Relaxed structures: LuHBr2

In LuHBr2, every Lu atom was replaced by Sc, Dy or Er. Each began in the structure of LuHBr2, and the atoms and the lattice relaxed within its symmetry.

LuHBr2 (P63/mmc), relaxed in rVV10 (our DFT code):
{"group": "P6_3/mmc", "cell": {"a": 3.759, "c": 13.962}, "sites": [["Br", "4f", "1/3", "2/3", 0.6122], ["H", "2c", "1/3", "2/3", 0.25], ["Lu", "2b", 0, 0, 0.25]]}

LuHBr2 (P63/mmc), relaxed in BEEF-vdW (VASP):
{"group": "P6_3/mmc", "cell": {"a": 3.785, "c": 14.777}, "sites": [["Br", "4f", "1/3", "2/3", 0.62], ["H", "2c", "1/3", "2/3", 0.25], ["Lu", "2b", 0, 0, 0.25]]}

LuHBr2 (P63/mmc), relaxed in LDA+U (VASP):
{"group": "P6_3/mmc", "cell": {"a": 3.65, "c": 13.614}, "sites": [["Br", "4f", "1/3", "2/3", 0.6132], ["H", "2c", "1/3", "2/3", 0.25], ["Lu", "2b", 0, 0, 0.25]]}

LuHBr2 (P63/mmc), relaxed in HSE06+D3(BJ) (our DFT code):
{"group": "P6_3/mmc", "cell": {"a": 3.697, "c": 13.67}, "sites": [["Br", "4f", "1/3", "2/3", 0.6123], ["H", "2c", "1/3", "2/3", 0.25], ["Lu", "2b", 0, 0, 0.25]]}

LuHBr2 (P63/mmc), relaxed in vdW-DF-C09 (SIESTA):
{"group": "P6_3/mmc", "cell": {"a": 3.687, "c": 13.752}, "sites": [["Br", "4f", "1/3", "2/3", 0.6119], ["H", "2c", "1/3", "2/3", 0.25], ["Lu", "2b", 0, 0, 0.25]]}

ScHBr2 (P63/mmc), relaxed in rVV10 (our DFT code):
{"group": "P6_3/mmc", "cell": {"a": 3.621, "c": 13.83}, "sites": [["Br", "4f", "1/3", "2/3", 0.6151], ["H", "2c", "1/3", "2/3", 0.25], ["Sc", "2b", 0, 0, 0.25]]}

ScHBr2 (P63/mmc), relaxed in LDA+U (VASP):
{"group": "P6_3/mmc", "cell": {"a": 3.52, "c": 13.467}, "sites": [["Br", "4f", "1/3", "2/3", 0.616], ["H", "2c", "1/3", "2/3", 0.25], ["Sc", "2b", 0, 0, 0.25]]}

ScHBr2 (P63/mmc), relaxed in HSE06+D3(BJ) (our DFT code):
{"group": "P6_3/mmc", "cell": {"a": 3.545, "c": 13.524}, "sites": [["Br", "4f", "1/3", "2/3", 0.6152], ["H", "2c", "1/3", "2/3", 0.25], ["Sc", "2b", 0, 0, 0.25]]}

ScHBr2 (P63/mmc), relaxed in vdW-DF-C09 (SIESTA):
{"group": "P6_3/mmc", "cell": {"a": 3.563, "c": 13.586}, "sites": [["Br", "4f", "1/3", "2/3", 0.6145], ["H", "2c", "1/3", "2/3", 0.25], ["Sc", "2b", 0, 0, 0.25]]}

DyHBr2 (P63/mmc), spin-polarized, relaxed in LDA+U (VASP):
{"group": "P6_3/mmc", "cell": {"a": 3.747, "c": 13.544}, "sites": [["Br", "4f", "1/3", "2/3", 0.6113], ["Dy", "2b", 0, 0, 0.25], ["H", "2c", "1/3", "2/3", 0.25]]}

DyHBr2 (P63/mmc), spin-polarized, relaxed in r2SCAN+D3(BJ) (our DFT code):
{"group": "P6_3/mmc", "cell": {"a": 3.807, "c": 14.001}, "sites": [["Br", "4f", "1/3", "2/3", 0.6137], ["Dy", "2b", 0, 0, 0.25], ["H", "2c", "1/3", "2/3", 0.25]]}

DyHBr2 (P63/mmc), spin-polarized, relaxed in HSE06+D3(BJ) (our DFT code):
{"group": "P6_3/mmc", "cell": {"a": 3.766, "c": 13.62}, "sites": [["Br", "4f", "1/3", "2/3", 0.6105], ["Dy", "2b", 0, 0, 0.25], ["H", "2c", "1/3", "2/3", 0.25]]}

ErHBr2 (P63/mmc), spin-polarized, relaxed in LDA+U (VASP):
{"group": "P6_3/mmc", "cell": {"a": 3.704, "c": 13.571}, "sites": [["Br", "4f", "1/3", "2/3", 0.6124], ["Er", "2b", 0, 0, 0.25], ["H", "2c", "1/3", "2/3", 0.25]]}

ErHBr2 (P63/mmc), spin-polarized, relaxed in r2SCAN+D3(BJ) (our DFT code):
{"group": "P6_3/mmc", "cell": {"a": 3.78, "c": 13.957}, "sites": [["Br", "4f", "1/3", "2/3", 0.6145], ["Er", "2b", 0, 0, 0.25], ["H", "2c", "1/3", "2/3", 0.25]]}

ErHBr2 (P63/mmc), spin-polarized, relaxed in HSE06+D3(BJ) (our DFT code):
{"group": "P6_3/mmc", "cell": {"a": 3.747, "c": 13.608}, "sites": [["Br", "4f", "1/3", "2/3", 0.6114], ["Er", "2b", 0, 0, 0.25], ["H", "2c", "1/3", "2/3", 0.25]]}

ScHBr2 (P63/mmc), held on the lattice of LuHBr2, relaxed in rVV10 (our DFT code):
{"group": "P6_3/mmc", "cell": {"a": 3.759, "c": 13.962}, "sites": [["Br", "4f", "1/3", "2/3", 0.6186], ["H", "2c", "1/3", "2/3", 0.25], ["Sc", "2b", 0, 0, 0.25]]}

ScHBr2 (P63/mmc), held on the lattice of LuHBr2, relaxed in LDA+U (VASP):
{"group": "P6_3/mmc", "cell": {"a": 3.65, "c": 13.616}, "sites": [["Br", "4f", "1/3", "2/3", 0.6197], ["H", "2c", "1/3", "2/3", 0.25], ["Sc", "2b", 0, 0, 0.25]]}

ScHBr2 (P63/mmc), held on the lattice of LuHBr2, relaxed in r2SCAN+D3(BJ) (our DFT code):
{"group": "P6_3/mmc", "cell": {"a": 3.715, "c": 14.022}, "sites": [["Br", "4f", "1/3", "2/3", 0.6212], ["H", "2c", "1/3", "2/3", 0.25], ["Sc", "2b", 0, 0, 0.25]]}

ScHBr2 (P63/mmc), held on the lattice of LuHBr2, relaxed in HSE06+D3(BJ) (our DFT code):
{"group": "P6_3/mmc", "cell": {"a": 3.697, "c": 13.671}, "sites": [["Br", "4f", "1/3", "2/3", 0.6189], ["H", "2c", "1/3", "2/3", 0.25], ["Sc", "2b", 0, 0, 0.25]]}
